Relaxed structures: MnFe6

Films of MnFe6 with (001) faces were cut to different thicknesses. Each has the bulk's composition, and bare surfaces. Indices refer to the conventional cell of the ordered crystal (C2/m). On the cubic axes of the simpler crystal in which Mn and Fe aren't told apart, (001) is of the type {331}. The in-plane lattice was held at the bulk's, and all atoms relaxed.

The (001) surface of MnFe6 (C2/m), 5.6 Å film, spin-polarized, relaxed in PBE:
7
Lattice="2.4699 0 0 -1.235 5.472 0 0 0 17.8001" pbc="T T F"
Fe 0 2.913 6.444
Fe 1.235 0.876 7.212
Fe 1.235 4.329 8.052
Mn 0 2.31 8.9
Fe 1.235 0.291 9.748
Fe 1.235 3.743 10.588
Fe 0 1.707 11.356

The (001) surface of MnFe6 (C2/m), 11.3 Å film, spin-polarized, relaxed in PBE (doubtful):
14
Lattice="2.4699 0 0 -1.235 5.472 0 0 0 23.43" pbc="T T F"
Fe 0 2.938 6.455
Fe 1.235 0.87 7.206
Fe 1.235 4.333 8.086
Mn 0 2.311 8.875
Fe 1.235 0.336 9.709
Fe 1.235 3.711 10.544
Fe 0 1.667 11.29
Fe 0 5.262 12.14
Fe 1.235 3.219 12.886
Fe 0 1.122 13.721
Mn 0 4.618 14.555
Fe 1.235 2.597 15.344
Fe 0 0.588 16.224
Fe 0 3.991 16.975

The (001) surface of MnFe6 (C2/m), 16.9 Å film, spin-polarized, relaxed in PBE (doubtful):
21
Lattice="2.4699 0 0 -1.235 5.472 0 0 0 29.0599" pbc="T T F"
Fe 0 2.862 6.426
Fe 1.235 0.826 7.24
Fe 1.235 4.264 8.053
Mn 0 2.279 8.893
Fe 1.235 0.304 9.706
Fe 1.235 3.68 10.51
Fe 0 1.705 11.28
Fe 0 5.243 12.125
Fe 1.235 3.179 12.887
Fe 0 1.152 13.764
Mn 0 4.62 14.53
Fe 1.235 2.616 15.296
Fe 0 0.589 16.173
Fe 0 3.997 16.935
Fe 1.235 2.063 17.78
Fe 0 0.087 18.55
Fe 0 3.464 19.354
Mn 1.235 1.488 20.167
Fe 1.235 4.975 21.007
Fe 0 2.942 21.82
Fe 1.235 0.905 22.633
